Crystal record: Co2PtNi2Al5 (P4/mmm)

The starting structure is that of NiAl (Pm-3m), with 2/5 of the Ni replaced by Co and 1/5 of the Ni replaced by Pt in one ordered arrangement.

Our DFT code relaxed the cell in r2SCAN, with our DFT code's soft PAW datasets, plane waves to 500 eV, Gaussian smearing of 0.1 eV. That geometry also served for the hybrid HSE06 (our DFT code). A copy was also relaxed with PBEsol (our DFT code) and the machine-learned potential MACE-MPA-0.

Computing times, on virtual CPUs of a shared Intel Xeon server
Method | k-points | One run
r2SCAN (our DFT code) | 11×11×2 | 77 s on 1 CPU
r2SCAN (VASP) | 11×11×2 | not given
PBEsol (our DFT code) | 11×11×2 | 58 s on 1 CPU
r2SCAN+rVV10 (our DFT code) | 11×11×2 | 51 s on 1 CPU
HSE06 (our DFT code) | 10×10×2 | 75 s on 4 CPUs
MACE-MPA-0 | n/a | under 1 s on 1 CPU
One run is the wall time to compute the 10-atom cell from scratch, at fixed geometry with those k-points, plus any analysis of its bands, orbitals and charges, which differs between methods.

The properties listed below are for a state with no moment on Co or Ni. HSE06 tends to make a metal's bands too wide and its moments too large, so a GGA is often nearer to measurement. The density of states is a broadened average over interpolated bands, and can be 20% or more from the value at the Fermi level itself.

The crystal is tetragonal (P4/mmm). Its primitive cell in POSCAR format:
Co2PtNi2Al5
1.0
2.816 0 0
0 2.816 0
0 0 15.2383
Al Co Ni Pt
5 2 2 1
Direct
0.5 0.5 0.8064
0.5 0.5 0
0.5 0.5 0.1936
0.5 0.5 0.3829
0.5 0.5 0.6171
0 0 0.7116
0 0 0.2884
0 0 0.9033
0 0 0.0967
0 0 0.5

Property | r2SCAN | HSE06 | PBEsol | MACE-MPA-0
Formation energy (eV/atom) | −0.671 | n/a | −0.695 | −0.687
Volume per atom (Å³) | 12.08 | n/a | 12.05 | 12.35
Bulk modulus (GPa) | n/a | n/a | 188 | 184
Density of states at E_F (states/eV per atom) | 0.40 | 0.24 | 0.45 | n/a
Shear modulus (GPa) | n/a | n/a | 85 | 71
Debye temperature from elasticity (K) | n/a | n/a | 479 | 442
Highest phonon at Γ (cm⁻¹) | n/a | n/a | 382 | 353

It has no band gap in r2SCAN, and the states at the Fermi level are mainly Co d and Ni d. It has none in HSE06 either. The force field EAM has no result, as it relaxes the parent to another structure.

At 0 K, PBEsol finds no imaginary vibration at the zone centre.